Relaxed structures: HfSn2SiO8

In HfSn2SiO8, every Sn atom was replaced by Ti, Ge or Zr. Each began in the structure of HfSn2SiO8, and the atoms and the lattice relaxed within its symmetry.

HfTi2SiO8 (Pmmm), unstable to distortion according to a learned potential, relaxed in r2SCAN (VASP):
{"group": "Pmmm", "cell": {"a": 2.959, "b": 6.464, "c": 6.511}, "sites": [["Hf", "1a", 0, 0, 0], ["O", "2m", 0, 0.3125, 0], ["O", "2n", 0, 0.2101, 0.5], ["O", "2s", 0.5, 0, 0.2076], ["O", "2t", 0.5, 0.5, 0.3194], ["Si", "1g", 0, 0.5, 0.5], ["Ti", "1d", 0.5, 0, 0.5], ["Ti", "1f", 0.5, 0.5, 0]]}

HfTi2SiO8 (Pmmm), unstable to distortion according to a learned potential, relaxed in PBEsol (VASP):
{"group": "Pmmm", "cell": {"a": 2.95, "b": 6.464, "c": 6.508}, "sites": [["Hf", "1a", 0, 0, 0], ["O", "2m", 0, 0.3127, 0], ["O", "2n", 0, 0.2092, 0.5], ["O", "2s", 0.5, 0, 0.208], ["O", "2t", 0.5, 0.5, 0.3186], ["Si", "1g", 0, 0.5, 0.5], ["Ti", "1d", 0.5, 0, 0.5], ["Ti", "1f", 0.5, 0.5, 0]]}

HfZr2SiO8 (Pmmm), unstable to distortion according to a learned potential, relaxed in PBEsol (VASP):
{"group": "Pmmm", "cell": {"a": 3.11, "b": 6.606, "c": 6.734}, "sites": [["Hf", "1a", 0, 0, 0], ["O", "2m", 0, 0.3033, 0], ["O", "2n", 0, 0.2202, 0.5], ["O", "2s", 0.5, 0, 0.1963], ["O", "2t", 0.5, 0.5, 0.3238], ["Si", "1g", 0, 0.5, 0.5], ["Zr", "1d", 0.5, 0, 0.5], ["Zr", "1f", 0.5, 0.5, 0]]}

HfGe2SiO8 (Pmmm), held on the lattice of HfSn2SiO8, relaxed in r2SCAN (VASP):
{"group": "Pmmm", "cell": {"a": 3.084, "b": 6.564, "c": 6.643}, "sites": [["Ge", "1d", 0.5, 0, 0.5], ["Ge", "1f", 0.5, 0.5, 0], ["Hf", "1a", 0, 0, 0], ["O", "2m", 0, 0.3187, 0], ["O", "2n", 0, 0.1989, 0.5], ["O", "2s", 0.5, 0, 0.2072], ["O", "2t", 0.5, 0.5, 0.3213], ["Si", "1g", 0, 0.5, 0.5]]}

HfGe2SiO8 (Pmmm), held on the lattice of HfSn2SiO8, relaxed in PBEsol (VASP):
{"group": "Pmmm", "cell": {"a": 3.086, "b": 6.579, "c": 6.651}, "sites": [["Ge", "1d", 0.5, 0, 0.5], ["Ge", "1f", 0.5, 0.5, 0], ["Hf", "1a", 0, 0, 0], ["O", "2m", 0, 0.3182, 0], ["O", "2n", 0, 0.1988, 0.5], ["O", "2s", 0.5, 0, 0.2061], ["O", "2t", 0.5, 0.5, 0.3219], ["Si", "1g", 0, 0.5, 0.5]]}
